Computed properties of Mg4GeSiO8 (Ima2)

The starting structure is that of Mg2SiO4 (Imma), with half of the Si replaced by Ge in one ordered arrangement.

PBE: plane-wave DFT (VASP), gave the structure
MACE-MPA-0: machine-learned potential, relaxed for itself

Computing times, on virtual CPUs of a shared server
Method | k-points | One run
PBE (VASP) | 4×4×4 | 2.4 min on 4 CPUs
HSE03 (VASP) | 2×2×2 | 6.6 min on 6 CPUs
MACE-MPA-0 | n/a | under 1 s on 1 CPU
One run is the wall time to compute the 28-atom cell from scratch, at fixed geometry with those k-points, plus any analysis of its bands, orbitals and charges, which differs between methods.

The crystal is orthorhombic, Ima2 (No. 46), with a = 5.819 Å, b = 8.412 Å, c = 11.722 Å. Its sites are O 8c (0.004, 0.248, 0.1264), 8c (0.013, 0.742, 0.3721), 4b (1/4, 0.003, 0.2491), 4b (1/4, 0.509, 0.2580), 4b (1/4, 0.468, 0), 4b (1/4, 0.527, 0.4933); Mg 4b (1/4, 0.255, 0.2521), 4b (1/4, 0.277, 0.4984), 4a (0, 0, 0.3802), 4a (0, 0, 0.6216); Si 4b (1/4, 0.633, 0.3682); Ge 4b (3/4, 0.132, 0.1323). Mg has 6 O at 2.04 to 2.17 Å; Si has 4 O at 1.66 to 1.72 Å; Ge has 4 O at 1.77 to 1.86 Å.

At 0 K, MACE-MPA-0 finds no imaginary vibration in a supercell of 56 atoms.

Property | Method and value
Formation energy (eV/atom) | PBE gives −2.568, MACE-MPA-0 gives −2.699
Bulk modulus (GPa) | MACE-MPA-0 gives 149